Triclinic Pd3PtSe4S4 from first principles

This crystal was derived from PdSeS (P21/c; itself made from PdSe2 by substitution) by replacing 25% of the Pd by Pt in an ordered pattern.

VASP relaxed the cell in PBEsol, with PBE PAW potentials (S, Se, Pd, Pt), a 450 eV cutoff, Gaussian smearing of 0.02 eV. A copy was also relaxed with the machine-learned potential MACE-MPA-0.

Computing times, on virtual CPUs of a shared server
Method | k-points | One run
PBEsol (VASP) | 4×4×4 | 5.1 min on 1 CPU
MACE-MPA-0 | n/a | under 1 s on 1 CPU
One run is the wall time to compute the 12-atom cell from scratch, at fixed geometry with those k-points, plus any analysis of its bands, orbitals and charges, which differs between methods.

Spin-orbit coupling is left out of the properties listed below, though the crystal holds Pt. The formation energy's elemental references include the S8 molecule.

data_Pd3PtSe4S4
_symmetry_space_group_name_H-M 'P-1'
_symmetry_Int_Tables_number 2
_cell_length_a 5.569
_cell_length_b 5.65
_cell_length_c 7.866
_cell_angle_alpha 89.72
_cell_angle_beta 89.72
_cell_angle_gamma 89.26
loop_
_atom_site_label
_atom_site_fract_x
_atom_site_fract_y
_atom_site_fract_z
S1 0.1084 0.6137 0.0727
S2 0.3909 0.3834 0.5737
Se1 0.3922 0.1127 0.1031
Se2 0.8927 0.1144 0.3966
Pt1 0.5 0 0.5
Pd1 0 0.5 0.5
Pd2 0.5 0.5 0
Pd3 0 0 0

Pd has 2 S at 2.33 to 2.34 and 2 Se at 2.41 to 2.43 Å; Pt has 2 S at 2.32 and 2 Se at 2.42 Å.

Band gap (eV): PBEsol gives 0.11
Formation energy (eV/atom): PBEsol gives −0.290, MACE-MPA-0 gives −0.278
Volume per atom (Å³): PBEsol gives 20.62, MACE-MPA-0 gives 23.52
Bulk modulus (GPa): MACE-MPA-0 gives 28

At 0 K, MACE-MPA-0 finds no imaginary vibration in a supercell of 48 atoms.